Relaxed structures: Nb4B2SnP

One point defect at a time was put into Nb4B2SnP: P vacancy; Sn interstitial. The perfect cell has 32 atoms. Its lattice was held, and the atoms relaxed.

Nb4B2SnP (P-6m2), relaxed in PBEsol (VASP):
{"group": "P-6m2", "cell": {"a": 3.29, "c": 12.755}, "sites": [["B", "2i", "2/3", "1/3", 0.2694], ["Nb", "2g", 0, 0, 0.3682], ["Nb", "2h", "1/3", "2/3", 0.1761], ["P", "1d", "1/3", "2/3", 0.5], ["Sn", "1a", 0, 0, 0]]}

A neutral P vacancy in Nb4B2SnP (P-6m2), 32-atom cell, relaxed in r2SCAN (VASP):
{"group": "P-6m2", "cell": {"a": 6.642, "c": 12.81}, "sites": [["B", "2h", "1/3", "2/3", 0.2726], ["B", "6n", 0.3328, 0.1664, 0.2715], ["Nb", "2g", 0, 0, 0.3695], ["Nb", "2i", "2/3", "1/3", 0.1791], ["Nb", "6n", 0.0043, 0.5021, 0.3674], ["Nb", "6n", 0.1671, 0.3342, 0.1779], ["P", "3k", 0.1676, 0.3352, 0.5], ["Sn", "1a", 0, 0, 0], ["Sn", "3j", 0.5006, 0.0012, 0]]}

A neutral P vacancy in Nb4B2SnP (P-6m2), 32-atom cell, relaxed in PBEsol (VASP):
{"group": "P-6m2", "cell": {"a": 6.579, "c": 12.755}, "sites": [["B", "2i", "2/3", "1/3", 0.2728], ["B", "6n", 0.1668, 0.3337, 0.2712], ["Nb", "2g", 0, 0, 0.1781], ["Nb", "2h", "1/3", "2/3", 0.3696], ["Nb", "6n", 0.3359, 0.168, 0.3678], ["Nb", "6n", 0.5005, 0.0009, 0.1774], ["P", "3k", 0.501, 0.0021, 0.5], ["Sn", "1c", "1/3", "2/3", 0], ["Sn", "3j", 0.3326, 0.1663, 0]]}

A neutral Sn interstitial in Nb4B2SnP (P-6m2), 32-atom cell, relaxed in r2SCAN (VASP):
{"group": "P-6", "cell": {"a": 6.642, "c": 12.81}, "sites": [["B", "2g", 0, 0, 0.2742], ["B", "6l", 0.5004, 0.4957, 0.2735], ["Nb", "2h", "1/3", "2/3", 0.1865], ["Nb", "2i", "2/3", "1/3", 0.371], ["Nb", "6l", 0.1663, 0.3332, 0.3698], ["Nb", "6l", 0.3335, 0.1652, 0.1814], ["P", "1d", "1/3", "2/3", 0.5], ["P", "3k", 0.3317, 0.1659, 0.5], ["Sn", "1a", 0, 0, 0], ["Sn", "1e", "2/3", "1/3", 0], ["Sn", "3j", 0.0999, 0.6695, 0]]}

A neutral Sn interstitial in Nb4B2SnP (P-6m2), 32-atom cell, relaxed in PBEsol (VASP):
{"group": "P-6", "cell": {"a": 6.579, "c": 12.755}, "sites": [["B", "2g", 0, 0, 0.2736], ["B", "6l", 0.5001, 0.4956, 0.2732], ["Nb", "2h", "1/3", "2/3", 0.1857], ["Nb", "2i", "2/3", "1/3", 0.3709], ["Nb", "6l", 0.1662, 0.3331, 0.3697], ["Nb", "6l", 0.3333, 0.1644, 0.1802], ["P", "1d", "1/3", "2/3", 0.5], ["P", "3k", 0.3318, 0.166, 0.5], ["Sn", "1a", 0, 0, 0], ["Sn", "1e", "2/3", "1/3", 0], ["Sn", "3j", 0.0994, 0.669, 0]]}
